Tetragonal Sr4Al5La from first principles

Sr4Al5La was modelled from Sr4Mg5La (P4/mmm) by replacing Mg by Al.

Our DFT code relaxed the cell in r2SCAN, with our DFT code's soft PAW datasets, plane waves to 500 eV, Gaussian smearing of 0.1 eV. That geometry also served for optB88-vdW (VASP). A copy was also relaxed with PBEsol (our DFT code) and the machine-learned potential MACE-MPA-0.

Computing times, on virtual CPUs of a shared Intel Xeon server
Method | k-points | One run
r2SCAN (our DFT code) | 8×8×2 | 84 s on 1 CPU
r2SCAN (VASP) | 8×8×2 | not given
PBEsol (our DFT code) | 8×8×2 | 53 s on 1 CPU
optB88-vdW (VASP) | 8×8×2 | not given
r2SCAN+rVV10 (our DFT code) | 8×8×2 | 65 s on 1 CPU
HSE06 (our DFT code) | 8×8×2 | 1.7 min on 4 CPUs
MACE-MPA-0 | n/a | under 1 s on 1 CPU
One run is the wall time to compute the 10-atom cell from scratch, at fixed geometry with those k-points, plus any analysis of its bands, orbitals and charges, which differs between methods.

A machine-learned potential finds that this structure, once disturbed, distorts and gains at least 59 meV per atom. The density of states is a broadened average over interpolated bands, and can be 20% or more from the value at the Fermi level itself.

Property | Method and value
Formation energy (eV/atom) | r2SCAN gives −0.160, PBEsol gives −0.136, MACE-MPA-0 gives −0.139
Volume per atom (Å³) | r2SCAN gives 30.22, PBEsol gives 28.78, MACE-MPA-0 gives 29.63
Bulk modulus (GPa) | PBEsol gives 36, MACE-MPA-0 gives 32
Density of states at E_F (states/eV per atom) | r2SCAN gives 0.52, PBEsol gives 0.61, optB88-vdW gives 0.61
Shear modulus (GPa) | PBEsol gives 23, MACE-MPA-0 gives 24
Debye temperature from elasticity (K) | PBEsol gives 272, MACE-MPA-0 gives 279
Highest phonon at Γ (cm⁻¹) | PBEsol gives 194, MACE-MPA-0 gives 183

It has no band gap in r2SCAN. It has none in HSE06 either.

At 0 K, PBEsol finds no imaginary vibration at the zone centre, though MACE-MPA-0 finds it unstable, with imaginary vibration in a supercell of 40 atoms (down to 54i cm⁻¹).

Tetragonal, P4/mmm (No. 123), with a = 3.941 Å, c = 19.460 Å
Al 1d (1/2, 1/2, 1/2), 2h (1/2, 1/2, 0.0917), 2h (1/2, 1/2, 0.2991)
Sr 2g (0, 0, 0.1973), 2g (0, 0, 0.3990)
La 1a (0, 0, 0)